Crystal record: LaAu4Zn3 (P4/mmm)

This crystal was modelled from LaAu4Ga3 (P4/mmm) by replacing Ga by Al, then replacing Al by Zn.

Method
The geometry is from r2SCAN (our DFT code, 500 eV cutoff) under symmetry constraints. Values from the hybrid HSE06 (our DFT code), PBEsol (our DFT code) and the machine-learned potential PET-OMat-S follow a separate relaxation.

Computing times, on virtual CPUs of a shared AMD EPYC server
Method | k-points | One run
r2SCAN (our DFT code) | 8×8×4 | 71 s on 1 CPU
r2SCAN (VASP) | 8×8×4 | not given
PBEsol (our DFT code) | 8×8×4 | 52 s on 1 CPU
r2SCAN+D3(BJ)-ATM+SOC (our DFT code) | 8×8×4 | 92 s on 2 CPUs
MS-B86bl (VASP) | 8×8×4 | not given
HSE06 (our DFT code) | 7×7×3 | 53 s on 4 CPUs
PET-OMat-S | n/a | under 1 s on 1 CPU
One run is the wall time to compute the 8-atom cell from scratch, at fixed geometry with those k-points, plus any analysis of its bands, orbitals and charges, which differs between methods.

HSE06 tends to make a metal's bands too wide and its moments too large, so a GGA is often nearer to measurement. The density of states is a broadened average over interpolated bands, and can be 20% or more from the value at the Fermi level itself.

Properties
Formation energy (eV/atom): r2SCAN gives −0.425, HSE06 gives −0.377, PBEsol gives −0.360, PET-OMat-S gives −0.407
Volume per atom (Å³): r2SCAN gives 19.92, HSE06 gives 20.45, PBEsol gives 19.21, PET-OMat-S gives 20.49
Bulk modulus (GPa): PBEsol gives 95
Density of states at E_F (states/eV per atom): r2SCAN gives 0.45, HSE06 gives 0.37, PBEsol gives 0.46
Highest phonon at Γ (cm⁻¹): HSE06 gives 191, PBEsol gives 228, PET-OMat-S gives 210

It has no band gap in r2SCAN. It has none in HSE06 either.

Stability
At 0 K, PBEsol finds no imaginary vibration at the zone centre, though HSE06 finds it unstable, with imaginary vibration at the zone centre (down to 31i cm⁻¹).

Structure
data_LaAu4Zn3
_symmetry_space_group_name_H-M 'P4/mmm'
_symmetry_Int_Tables_number 123
_cell_length_a 4.536
_cell_length_b 4.536
_cell_length_c 7.745
_cell_angle_alpha 90
_cell_angle_beta 90
_cell_angle_gamma 90
loop_
_atom_site_label
_atom_site_fract_x
_atom_site_fract_y
_atom_site_fract_z
Zn1 0 0 0.5
Zn2 0.5 0.5 0.1583
La1 0 0 0
Au1 0 0.5 0.315